Relaxed structures: LaPt3Al2

One point defect at a time was put into LaPt3Al2: Al vacancy; La vacancy; Al interstitial. The perfect cell has 36 atoms. Its lattice was held, and the atoms relaxed.

LaPt3Al2 (P6/mmm), relaxed in r2SCAN:
{"group": "P6/mmm", "cell": {"a": 5.631, "c": 3.963}, "sites": [["Al", "2c", "1/3", "2/3", 0], ["La", "1a", 0, 0, 0], ["Pt", "3g", 0, 0.5, 0.5]]}

A neutral Al vacancy in LaPt3Al2 (P6/mmm), 36-atom cell, relaxed in r2SCAN:
{"group": "R32", "cell": {"a": 9.752, "c": 23.78}, "sites": [["Al", "3a", 0, 0, 0], ["Al", "6c", 0, 0, 0.1663], ["Al", "6c", 0, 0, 0.3347], ["Al", "9d", 0, 0.3378, 0], ["Al", "9e", 0, 0.3477, 0.5], ["La", "9d", 0, 0.6694, 0], ["La", "9e", 0, 0.6943, 0.5], ["Pt", "18f", 0, 0.1656, 0.4176], ["Pt", "18f", 0.0002, 0.1669, 0.9176], ["Pt", "18f", 0.0003, 0.1661, 0.7493]]}

A neutral Al vacancy in LaPt3Al2 (P6/mmm), 36-atom cell, relaxed in PBEsol:
{"group": "R32", "cell": {"a": 9.666, "c": 23.813}, "sites": [["Al", "3b", 0, 0, 0.5], ["Al", "6c", 0, 0, 0.1651], ["Al", "6c", 0, 0, 0.3337], ["Al", "9d", 0, 0.3478, 0], ["Al", "9e", 0, 0.3381, 0.5], ["La", "9d", 0, 0.6935, 0], ["La", "9e", 0, 0.6694, 0.5], ["Pt", "18f", 0, 0.1653, 0.0816], ["Pt", "18f", 0.0001, 0.1669, 0.5824], ["Pt", "18f", 0.0001, 0.166, 0.2492]]}

A neutral La vacancy in LaPt3Al2 (P6/mmm), 36-atom cell, relaxed in r2SCAN:
{"group": "R-3m", "cell": {"a": 9.752, "c": 23.78}, "sites": [["Al", "18f", 0, 0.3052, 0], ["Al", "18g", 0, 0.329, 0.5], ["La", "3b", 0, 0, 0.5], ["La", "6c", 0, 0, 0.1494], ["La", "6c", 0, 0, 0.3285], ["Pt", "18h", 0.0006, 0.5003, 0.0774], ["Pt", "18h", 0.0074, 0.5037, 0.2478], ["Pt", "18h", 0.0091, 0.5045, 0.4197]]}

A neutral La vacancy in LaPt3Al2 (P6/mmm), 36-atom cell, relaxed in PBEsol:
{"group": "R-3m", "cell": {"a": 9.666, "c": 23.813}, "sites": [["Al", "18f", 0, 0.3063, 0], ["Al", "18g", 0, 0.3295, 0.5], ["La", "3b", 0, 0, 0.5], ["La", "6c", 0, 0, 0.1496], ["La", "6c", 0, 0, 0.3285], ["Pt", "18h", 0.0007, 0.5003, 0.0776], ["Pt", "18h", 0.0072, 0.5036, 0.2478], ["Pt", "18h", 0.009, 0.5045, 0.4195]]}

A neutral Al interstitial in LaPt3Al2 (P6/mmm), 36-atom cell, relaxed in r2SCAN:
{"group": "R-3m", "cell": {"a": 9.752, "c": 23.78}, "sites": [["Al", "3b", 0, 0, 0.5], ["Al", "36i", 0.0003, 0.3304, 0.4166], ["La", "6c", 0, 0, 0.0814], ["La", "6c", 0, 0, 0.2359], ["La", "6c", 0, 0, 0.3798], ["Pt", "9d", 0, 0.5, 0.5], ["Pt", "9e", 0, 0.5, 0], ["Pt", "18h", 0.0038, 0.5019, 0.1672], ["Pt", "18h", 0.0065, 0.5032, 0.6648]]}

A neutral Al interstitial in LaPt3Al2 (P6/mmm), 36-atom cell, relaxed in PBEsol:
{"group": "R-3m", "cell": {"a": 9.666, "c": 23.813}, "sites": [["Al", "3a", 0, 0, 0], ["Al", "36i", 0, 0.3299, 0.0834], ["La", "6c", 0, 0, 0.1203], ["La", "6c", 0, 0, 0.2643], ["La", "6c", 0, 0, 0.4186], ["Pt", "9d", 0, 0.5, 0.5], ["Pt", "9e", 0, 0.5, 0], ["Pt", "18h", 0.0025, 0.5013, 0.6671], ["Pt", "18h", 0.0062, 0.5031, 0.1647]]}
